Relaxed structures: HfZrSiGe

Biaxial strain was applied to HfZrSiGe in the (001) plane. Positive strain is tensile. Indices refer to the conventional cell of the ordered crystal (Pm). The atoms and the rest of the lattice relaxed, so that the only stress is the imposed one.

HfZrSiGe (Pm), relaxed in r2SCAN (VASP):
{"group": "Pm", "cell": {"a": 5.32, "b": 3.783, "c": 7.547, "beta": 110.48}, "sites": [["Ge", "1a", 0.521, 0, 0.7022], ["Ge", "1b", 0.874, 0.5, 0.7922], ["Hf", "1a", 0.9817, 0, 0.5636], ["Hf", "1b", 0.4048, 0.5, 0.4205], ["Si", "1a", 0.5446, 0, 0.2137], ["Si", "1b", 0.8573, 0.5, 0.2918], ["Zr", "1a", 0.9937, 0, 0.0808], ["Zr", "1b", 0.4169, 0.5, 0.9353]]}

HfZrSiGe (Pm), -2% biaxial strain in the (001) plane, relaxed in r2SCAN (VASP):
{"group": "Pm", "cell": {"a": 5.214, "b": 3.707, "c": 7.655, "beta": 109.7}, "sites": [["Ge", "1a", 0.52, 0, 0.7027], ["Ge", "1b", 0.8749, 0.5, 0.7918], ["Hf", "1a", 0.9796, 0, 0.5605], ["Hf", "1b", 0.4057, 0.5, 0.422], ["Si", "1a", 0.5434, 0, 0.2139], ["Si", "1b", 0.8585, 0.5, 0.2914], ["Zr", "1a", 0.9932, 0, 0.0794], ["Zr", "1b", 0.4188, 0.5, 0.9383]]}

HfZrSiGe (Pm), -2% biaxial strain in the (001) plane, relaxed in PBEsol (Quantum ESPRESSO):
{"group": "Pm", "cell": {"a": 5.186, "b": 3.694, "c": 7.587, "beta": 109.66}, "sites": [["Ge", "1a", 0.5211, 0, 0.704], ["Ge", "1b", 0.8753, 0.5, 0.7927], ["Hf", "1a", 0.9803, 0, 0.5613], ["Hf", "1b", 0.4058, 0.5, 0.4229], ["Si", "1a", 0.5415, 0, 0.2128], ["Si", "1b", 0.8589, 0.5, 0.2905], ["Zr", "1a", 0.9927, 0, 0.0783], ["Zr", "1b", 0.4184, 0.5, 0.9376]]}

HfZrSiGe (Pm), -1% biaxial strain in the (001) plane, relaxed in r2SCAN (VASP):
{"group": "Pm", "cell": {"a": 5.267, "b": 3.745, "c": 7.6, "beta": 110.1}, "sites": [["Ge", "1a", 0.5206, 0, 0.7024], ["Ge", "1b", 0.8743, 0.5, 0.7921], ["Hf", "1a", 0.9807, 0, 0.5621], ["Hf", "1b", 0.4052, 0.5, 0.4212], ["Si", "1a", 0.5441, 0, 0.2138], ["Si", "1b", 0.8578, 0.5, 0.2916], ["Zr", "1a", 0.9935, 0, 0.0802], ["Zr", "1b", 0.4178, 0.5, 0.9367]]}

HfZrSiGe (Pm), -1% biaxial strain in the (001) plane, relaxed in PBEsol (Quantum ESPRESSO):
{"group": "Pm", "cell": {"a": 5.239, "b": 3.732, "c": 7.53, "beta": 110.06}, "sites": [["Ge", "1a", 0.5221, 0, 0.7037], ["Ge", "1b", 0.8746, 0.5, 0.793], ["Hf", "1a", 0.9817, 0, 0.563], ["Hf", "1b", 0.405, 0.5, 0.4219], ["Si", "1a", 0.5422, 0, 0.2126], ["Si", "1b", 0.8581, 0.5, 0.2908], ["Zr", "1a", 0.9932, 0, 0.0792], ["Zr", "1b", 0.4172, 0.5, 0.9358]]}

HfZrSiGe (Pm), +1% biaxial strain in the (001) plane, relaxed in r2SCAN (VASP):
{"group": "Pm", "cell": {"a": 5.373, "b": 3.821, "c": 7.498, "beta": 110.86}, "sites": [["Ge", "1a", 0.5213, 0, 0.7021], ["Ge", "1b", 0.8737, 0.5, 0.7922], ["Hf", "1a", 0.9827, 0, 0.5649], ["Hf", "1b", 0.4046, 0.5, 0.4198], ["Si", "1a", 0.545, 0, 0.2137], ["Si", "1b", 0.8569, 0.5, 0.292], ["Zr", "1a", 0.9938, 0, 0.0813], ["Zr", "1b", 0.4161, 0.5, 0.9341]]}

HfZrSiGe (Pm), +1% biaxial strain in the (001) plane, relaxed in PBEsol (Quantum ESPRESSO):
{"group": "Pm", "cell": {"a": 5.345, "b": 3.807, "c": 7.427, "beta": 110.84}, "sites": [["Ge", "1a", 0.5233, 0, 0.7035], ["Ge", "1b", 0.8735, 0.5, 0.793], ["Hf", "1a", 0.9839, 0, 0.5659], ["Hf", "1b", 0.4041, 0.5, 0.4202], ["Si", "1a", 0.5431, 0, 0.2125], ["Si", "1b", 0.8572, 0.5, 0.2912], ["Zr", "1a", 0.9937, 0, 0.0806], ["Zr", "1b", 0.4152, 0.5, 0.9332]]}

HfZrSiGe (Pm), +2% biaxial strain in the (001) plane, relaxed in r2SCAN (VASP):
{"group": "Pm", "cell": {"a": 5.426, "b": 3.859, "c": 7.455, "beta": 111.24}, "sites": [["Ge", "1a", 0.5214, 0, 0.7021], ["Ge", "1b", 0.8737, 0.5, 0.792], ["Hf", "1a", 0.9835, 0, 0.566], ["Hf", "1b", 0.4044, 0.5, 0.4193], ["Si", "1a", 0.5451, 0, 0.2138], ["Si", "1b", 0.8568, 0.5, 0.292], ["Zr", "1a", 0.9937, 0, 0.0816], ["Zr", "1b", 0.4154, 0.5, 0.9331]]}

HfZrSiGe (Pm), +2% biaxial strain in the (001) plane, relaxed in PBEsol (Quantum ESPRESSO):
{"group": "Pm", "cell": {"a": 5.397, "b": 3.845, "c": 7.382, "beta": 111.23}, "sites": [["Ge", "1a", 0.5236, 0, 0.7035], ["Ge", "1b", 0.8733, 0.5, 0.7928], ["Hf", "1a", 0.9848, 0, 0.5671], ["Hf", "1b", 0.4039, 0.5, 0.4195], ["Si", "1a", 0.5432, 0, 0.2125], ["Si", "1b", 0.857, 0.5, 0.2913], ["Zr", "1a", 0.9938, 0, 0.0811], ["Zr", "1b", 0.4145, 0.5, 0.9321]]}

HfZrSiGe (Pm), +2% biaxial strain in the (001) plane, other dimensions held, relaxed in r2SCAN (VASP):
{"group": "Pm", "cell": {"a": 5.426, "b": 3.859, "c": 7.566, "beta": 110.86}, "sites": [["Ge", "1a", 0.5193, 0, 0.7014], ["Ge", "1b", 0.8754, 0.5, 0.7926], ["Hf", "1a", 0.9812, 0, 0.5643], ["Hf", "1b", 0.4051, 0.5, 0.4197], ["Si", "1a", 0.5446, 0, 0.2138], ["Si", "1b", 0.8575, 0.5, 0.2922], ["Zr", "1a", 0.9934, 0, 0.0815], ["Zr", "1b", 0.4175, 0.5, 0.9346]]}

HfZrSiGe (Pm), +2% biaxial strain in the (001) plane, other dimensions held, relaxed in PBEsol (Quantum ESPRESSO):
{"group": "Pm", "cell": {"a": 5.397, "b": 3.845, "c": 7.494, "beta": 110.83}, "sites": [["Ge", "1a", 0.5218, 0, 0.7029], ["Ge", "1b", 0.8748, 0.5, 0.7933], ["Hf", "1a", 0.9828, 0, 0.5654], ["Hf", "1b", 0.4045, 0.5, 0.4201], ["Si", "1a", 0.5427, 0, 0.2126], ["Si", "1b", 0.8577, 0.5, 0.2913], ["Zr", "1a", 0.9934, 0, 0.0807], ["Zr", "1b", 0.4164, 0.5, 0.9336]]}
